Relaxed structures: Cd3Hg3S5Se

Biaxial strain was applied to Cd3Hg3S5Se in the (0001) plane. Positive strain is tensile. Indices refer to the conventional cell of the ordered crystal (P3m1). The atoms and the rest of the lattice relaxed, so that the only stress is the imposed one.

Cd3Hg3S5Se (P3m1), -1% biaxial strain in the (0001) plane, relaxed in r2SCAN (VASP):
{"group": "P3m1", "cell": {"a": 4.172, "c": 20.785}, "sites": [["Cd", "1a", 0, 0, 0.5039], ["Cd", "1c", "2/3", "1/3", 0.3411], ["Cd", "1c", "2/3", "1/3", 0.6669], ["Hg", "1a", 0, 0, 0.1637], ["Hg", "1a", 0, 0, 0.8321], ["Hg", "1c", "2/3", "1/3", 0.9978], ["S", "1a", 0, 0, 0.6266], ["S", "1a", 0, 0, 0.9555], ["S", "1c", "2/3", "1/3", 0.1213], ["S", "1c", "2/3", "1/3", 0.4635], ["S", "1c", "2/3", "1/3", 0.7896], ["Se", "1a", 0, 0, 0.2921]]}

Cd3Hg3S5Se (P3m1), -1% biaxial strain in the (0001) plane, relaxed in PBEsol (VASP):
{"group": "P3m1", "cell": {"a": 4.135, "c": 20.631}, "sites": [["Cd", "1a", 0, 0, 0.5043], ["Cd", "1c", "2/3", "1/3", 0.3417], ["Cd", "1c", "2/3", "1/3", 0.667], ["Hg", "1a", 0, 0, 0.1634], ["Hg", "1a", 0, 0, 0.8318], ["Hg", "1c", "2/3", "1/3", 0.9975], ["S", "1a", 0, 0, 0.6268], ["S", "1a", 0, 0, 0.9553], ["S", "1c", "2/3", "1/3", 0.121], ["S", "1c", "2/3", "1/3", 0.4637], ["S", "1c", "2/3", "1/3", 0.7897], ["Se", "1a", 0, 0, 0.2918]]}

Cd3Hg3S5Se (P3m1), -2% biaxial strain in the (0001) plane, relaxed in r2SCAN (VASP):
{"group": "P3m1", "cell": {"a": 4.129, "c": 20.98}, "sites": [["Cd", "1a", 0, 0, 0.5046], ["Cd", "1c", "2/3", "1/3", 0.3418], ["Cd", "1c", "2/3", "1/3", 0.6676], ["Hg", "1a", 0, 0, 0.1647], ["Hg", "1a", 0, 0, 0.833], ["Hg", "1c", "2/3", "1/3", 0.9987], ["S", "1a", 0, 0, 0.6257], ["S", "1a", 0, 0, 0.9546], ["S", "1c", "2/3", "1/3", 0.1205], ["S", "1c", "2/3", "1/3", 0.4626], ["S", "1c", "2/3", "1/3", 0.7887], ["Se", "1a", 0, 0, 0.2913]]}

Cd3Hg3S5Se (P3m1), -2% biaxial strain in the (0001) plane, relaxed in PBEsol (VASP):
{"group": "P3m1", "cell": {"a": 4.093, "c": 20.824}, "sites": [["Cd", "1a", 0, 0, 0.5049], ["Cd", "1c", "2/3", "1/3", 0.3423], ["Cd", "1c", "2/3", "1/3", 0.6677], ["Hg", "1a", 0, 0, 0.1643], ["Hg", "1a", 0, 0, 0.8328], ["Hg", "1c", "2/3", "1/3", 0.9985], ["S", "1a", 0, 0, 0.6259], ["S", "1a", 0, 0, 0.9545], ["S", "1c", "2/3", "1/3", 0.1203], ["S", "1c", "2/3", "1/3", 0.4628], ["S", "1c", "2/3", "1/3", 0.7889], ["Se", "1a", 0, 0, 0.291]]}

Cd3Hg3S5Se (P3m1), -3% biaxial strain in the (0001) plane, relaxed in r2SCAN (VASP):
{"group": "P3m1", "cell": {"a": 4.087, "c": 21.176}, "sites": [["Cd", "1a", 0, 0, 0.5052], ["Cd", "1c", "2/3", "1/3", 0.3424], ["Cd", "1c", "2/3", "1/3", 0.6683], ["Hg", "1a", 0, 0, 0.1657], ["Hg", "1a", 0, 0, 0.834], ["Hg", "1c", "2/3", "1/3", 0.9998], ["S", "1a", 0, 0, 0.6248], ["S", "1a", 0, 0, 0.9539], ["S", "1c", "2/3", "1/3", 0.1198], ["S", "1c", "2/3", "1/3", 0.4617], ["S", "1c", "2/3", "1/3", 0.7879], ["Se", "1a", 0, 0, 0.2905]]}

Cd3Hg3S5Se (P3m1), -3% biaxial strain in the (0001) plane, relaxed in PBEsol (VASP):
{"group": "P3m1", "cell": {"a": 4.052, "c": 21.024}, "sites": [["Cd", "1a", 0, 0, 0.5056], ["Cd", "1c", "2/3", "1/3", 0.3429], ["Cd", "1c", "2/3", "1/3", 0.6685], ["Hg", "1a", 0, 0, 0.1653], ["Hg", "1a", 0, 0, 0.8338], ["Hg", "1c", "2/3", "1/3", 0.9995], ["S", "1a", 0, 0, 0.625], ["S", "1a", 0, 0, 0.9537], ["S", "1c", "2/3", "1/3", 0.1195], ["S", "1c", "2/3", "1/3", 0.4619], ["S", "1c", "2/3", "1/3", 0.7881], ["Se", "1a", 0, 0, 0.2902]]}

Cd3Hg3S5Se (P3m1), -3% biaxial strain in the (0001) plane, other dimensions held, relaxed in r2SCAN (VASP):
{"group": "P3m1", "cell": {"a": 4.087, "c": 20.593}, "sites": [["Cd", "1a", 0, 0, 0.5045], ["Cd", "1c", "2/3", "1/3", 0.3418], ["Cd", "1c", "2/3", "1/3", 0.6673], ["Hg", "1a", 0, 0, 0.1643], ["Hg", "1a", 0, 0, 0.8327], ["Hg", "1c", "2/3", "1/3", 0.9984], ["S", "1a", 0, 0, 0.626], ["S", "1a", 0, 0, 0.9548], ["S", "1c", "2/3", "1/3", 0.1207], ["S", "1c", "2/3", "1/3", 0.463], ["S", "1c", "2/3", "1/3", 0.789], ["Se", "1a", 0, 0, 0.2913]]}

Cd3Hg3S5Se (P3m1), -3% biaxial strain in the (0001) plane, other dimensions held, relaxed in PBEsol (VASP):
{"group": "P3m1", "cell": {"a": 4.052, "c": 20.44}, "sites": [["Cd", "1a", 0, 0, 0.5047], ["Cd", "1c", "2/3", "1/3", 0.3423], ["Cd", "1c", "2/3", "1/3", 0.6674], ["Hg", "1a", 0, 0, 0.1641], ["Hg", "1a", 0, 0, 0.8325], ["Hg", "1c", "2/3", "1/3", 0.9982], ["S", "1a", 0, 0, 0.6262], ["S", "1a", 0, 0, 0.9547], ["S", "1c", "2/3", "1/3", 0.1205], ["S", "1c", "2/3", "1/3", 0.4633], ["S", "1c", "2/3", "1/3", 0.789], ["Se", "1a", 0, 0, 0.2912]]}
